Crystal record: NbPt2S5Se (Cm)

NbPt2S5Se was modelled from SnPt2S5Se (Cm; itself made from PtS2 by substitution) by replacing Sn by Nb.

Method
Structure relaxed by r2SCAN+D3(BJ) in the program VASP. Relaxed separately: rev-vdW-DF2 (VASP).

Computing times, on virtual CPUs of a shared AMD EPYC server
Method | k-points | One run
r2SCAN+D3(BJ) (VASP) | 9×9×4 | not given
r2SCAN+D3(BJ) (GPAW) | 9×9×4 | 13 min on 8 CPUs
rev-vdW-DF2 (VASP) | 9×9×4 | not given
PBEsol+DMFT (w2dynamics) | 10×10×4 | not given
One run is the wall time to compute the 9-atom cell from scratch, at fixed geometry with those k-points, plus any analysis of its bands, orbitals and charges, which differs between methods. DMFT's k-points and times are for primitive cells, which can have fewer atoms, and one run covers its bands and all the iterations of its loop.

The formation energy's elemental references include the S8 molecule. The density of states is a broadened average over interpolated bands, and can be 20% or more from the value at the Fermi level itself.

Properties
Formation energy (eV/atom): r2SCAN+D3(BJ) gives −0.640, rev-vdW-DF2 gives −0.599
Volume per atom (Å³): r2SCAN+D3(BJ) gives 19.70, rev-vdW-DF2 gives 19.52
Density of states at E_F (states/eV per atom): r2SCAN+D3(BJ) gives 0.40, rev-vdW-DF2 gives 0.48

It has no band gap in r2SCAN+D3(BJ), and the states at the Fermi level are mainly Pt d, Nb d and S p. Dynamical mean-field theory (PBEsol+DMFT in w2dynamics; U = 3 eV and J = 0.48 eV on Nb d; a static U of 3 eV on S p and 3 eV on Se p) describes the paramagnet at 600 K. Such results depend on U and J, and some true Mott insulators stay metals. The paramagnet is a Fermi liquid. It has a mass enhancement of 1.1 and no large unscreened d moment.

Structure
The crystal is monoclinic (Cm). Its primitive cell in POSCAR format:
NbPt2S5Se
1.0
6.4709 -1.7514 -0.0355
6.4709 1.7514 -0.0355
-1.9999 0 7.8349
S Se Nb Pt
5 1 1 2
Direct
0.2027 0.2027 0.1335
0.8185 0.8185 0.8558
0.1428 0.1428 0.5152
0.8411 0.8411 0.4689
0.4651 0.4651 0.2141
0.5256 0.5256 0.7969
0.0166 0.0166 0.0364
0.3292 0.3292 0.6618
0.6584 0.6584 0.3173